Relaxed structures: PbSe

The outermost plane of Pb on both faces of a (001) film of PbSe was replaced by Mg, Sr or Ba. The film has 6 atoms in its cell. They relaxed, at the in-plane lattice that an earlier step gave it.

A (001) film of PbSe, about 9 Å thick, relaxed in PBEsol (GPAW):
6
Lattice="4.3628 0 0 0 4.3628 0 0 0 19.179" pbc="T T F"
Se 0 0 6.605
Pb 2.181 2.181 6.674
Pb 0 0 9.59
Se 2.181 2.181 9.59
Pb 2.181 2.181 12.505
Se 0 0 12.574

A (001) film of PbSe, about 9 Å thick, with Mg for the outermost Pb, relaxed in PBEsol (GPAW):
6
Lattice="4.3628 0 0 0 4.3628 0 0 0 19.0274" pbc="T T F"
Se 0 0 6.506
Mg 2.181 2.181 6.864
Pb 0 0 9.514
Se 2.181 2.181 9.514
Mg 2.181 2.181 12.164
Se 0 0 12.521

A (001) film of PbSe, about 9 Å thick, with Sr for the outermost Pb, relaxed in PBEsol (GPAW):
6
Lattice="4.3628 0 0 0 4.3628 0 0 0 19.0274" pbc="T T F"
Se 0 0 6.395
Sr 2.181 2.181 6.519
Pb 0 0 9.514
Se 2.181 2.181 9.514
Sr 2.181 2.181 12.509
Se 0 0 12.632

A (001) film of PbSe, about 9 Å thick, with Ba for the outermost Pb, relaxed in PBEsol (GPAW):
6
Lattice="4.3628 0 0 0 4.3628 0 0 0 19.0274" pbc="T T F"
Se 0 0 6.368
Ba 2.181 2.181 6.382
Pb 0 0 9.514
Se 2.181 2.181 9.514
Ba 2.181 2.181 12.645
Se 0 0 12.659
